Relaxed structures: InGa3Al2P6

In InGa3Al2P6, every In atom was replaced by Lu or Tl. Each began in the structure of InGa3Al2P6, and the atoms and the lattice relaxed within its symmetry.

InGa3Al2P6 (P3m1), relaxed in LDA (VASP):
{"group": "P3m1", "cell": {"a": 3.862, "c": 19.155}, "sites": [["Al", "1a", 0, 0, 0.8296], ["Al", "1c", "2/3", "1/3", 0.9936], ["Ga", "1a", 0, 0, 0.5033], ["Ga", "1c", "2/3", "1/3", 0.3405], ["Ga", "1c", "2/3", "1/3", 0.6663], ["In", "1a", 0, 0, 0.1692], ["P", "1a", 0, 0, 0.3006], ["P", "1a", 0, 0, 0.626], ["P", "1a", 0, 0, 0.9529], ["P", "1c", "2/3", "1/3", 0.116], ["P", "1c", "2/3", "1/3", 0.4632], ["P", "1c", "2/3", "1/3", 0.7889]]}

InGa3Al2P6 (P3m1), relaxed in rSCAN (VASP):
{"group": "P3m1", "cell": {"a": 3.897, "c": 19.315}, "sites": [["Al", "1a", 0, 0, 0.8303], ["Al", "1c", "2/3", "1/3", 0.9934], ["Ga", "1a", 0, 0, 0.5029], ["Ga", "1c", "2/3", "1/3", 0.3402], ["Ga", "1c", "2/3", "1/3", 0.6673], ["In", "1a", 0, 0, 0.1682], ["P", "1a", 0, 0, 0.3], ["P", "1a", 0, 0, 0.6262], ["P", "1a", 0, 0, 0.9533], ["P", "1c", "2/3", "1/3", 0.1152], ["P", "1c", "2/3", "1/3", 0.4628], ["P", "1c", "2/3", "1/3", 0.7901]]}

LuGa3Al2P6 (P3m1), unstable to distortion according to a learned potential, relaxed in PBEsol (our DFT code):
{"group": "P3m1", "cell": {"a": 3.894, "c": 19.623}, "sites": [["Al", "1a", 0, 0, 0.8271], ["Al", "1c", "2/3", "1/3", 0.9878], ["Ga", "1a", 0, 0, 0.5067], ["Ga", "1c", "2/3", "1/3", 0.3468], ["Ga", "1c", "2/3", "1/3", 0.6669], ["Lu", "1a", 0, 0, 0.1691], ["P", "1a", 0, 0, 0.306], ["P", "1a", 0, 0, 0.6276], ["P", "1a", 0, 0, 0.9485], ["P", "1c", "2/3", "1/3", 0.1078], ["P", "1c", "2/3", "1/3", 0.4677], ["P", "1c", "2/3", "1/3", 0.7878]]}

LuGa3Al2P6 (P3m1), unstable to distortion according to a learned potential, relaxed in LDA (VASP):
{"group": "P3m1", "cell": {"a": 3.865, "c": 19.505}, "sites": [["Al", "1a", 0, 0, 0.8269], ["Al", "1c", "2/3", "1/3", 0.988], ["Ga", "1a", 0, 0, 0.5066], ["Ga", "1c", "2/3", "1/3", 0.3471], ["Ga", "1c", "2/3", "1/3", 0.6666], ["Lu", "1a", 0, 0, 0.1697], ["P", "1a", 0, 0, 0.3064], ["P", "1a", 0, 0, 0.6273], ["P", "1a", 0, 0, 0.9484], ["P", "1c", "2/3", "1/3", 0.1081], ["P", "1c", "2/3", "1/3", 0.4678], ["P", "1c", "2/3", "1/3", 0.7873]]}

LuGa3Al2P6 (P3m1), unstable to distortion according to a learned potential, relaxed in rSCAN (VASP):
{"group": "P3m1", "cell": {"a": 3.905, "c": 19.675}, "sites": [["Al", "1a", 0, 0, 0.8273], ["Al", "1c", "2/3", "1/3", 0.9873], ["Ga", "1a", 0, 0, 0.507], ["Ga", "1c", "2/3", "1/3", 0.347], ["Ga", "1c", "2/3", "1/3", 0.6677], ["Lu", "1a", 0, 0, 0.1684], ["P", "1a", 0, 0, 0.306], ["P", "1a", 0, 0, 0.6279], ["P", "1a", 0, 0, 0.9483], ["P", "1c", "2/3", "1/3", 0.1069], ["P", "1c", "2/3", "1/3", 0.4678], ["P", "1c", "2/3", "1/3", 0.7884]]}

TlGa3Al2P6 (P3m1), relaxed in PBEsol (our DFT code):
{"group": "P3m1", "cell": {"a": 3.9, "c": 19.363}, "sites": [["Al", "1a", 0, 0, 0.8289], ["Al", "1c", "2/3", "1/3", 0.9914], ["Ga", "1a", 0, 0, 0.5043], ["Ga", "1c", "2/3", "1/3", 0.342], ["Ga", "1c", "2/3", "1/3", 0.6666], ["P", "1a", 0, 0, 0.3025], ["P", "1a", 0, 0, 0.6266], ["P", "1a", 0, 0, 0.9516], ["P", "1c", "2/3", "1/3", 0.1129], ["P", "1c", "2/3", "1/3", 0.4644], ["P", "1c", "2/3", "1/3", 0.7888], ["Tl", "1a", 0, 0, 0.1699]]}

TlGa3Al2P6 (P3m1), relaxed in LDA (VASP):
{"group": "P3m1", "cell": {"a": 3.872, "c": 19.241}, "sites": [["Al", "1a", 0, 0, 0.8287], ["Al", "1c", "2/3", "1/3", 0.9916], ["Ga", "1a", 0, 0, 0.5042], ["Ga", "1c", "2/3", "1/3", 0.3422], ["Ga", "1c", "2/3", "1/3", 0.6663], ["P", "1a", 0, 0, 0.3029], ["P", "1a", 0, 0, 0.6263], ["P", "1a", 0, 0, 0.9515], ["P", "1c", "2/3", "1/3", 0.1132], ["P", "1c", "2/3", "1/3", 0.4644], ["P", "1c", "2/3", "1/3", 0.7883], ["Tl", "1a", 0, 0, 0.1704]]}
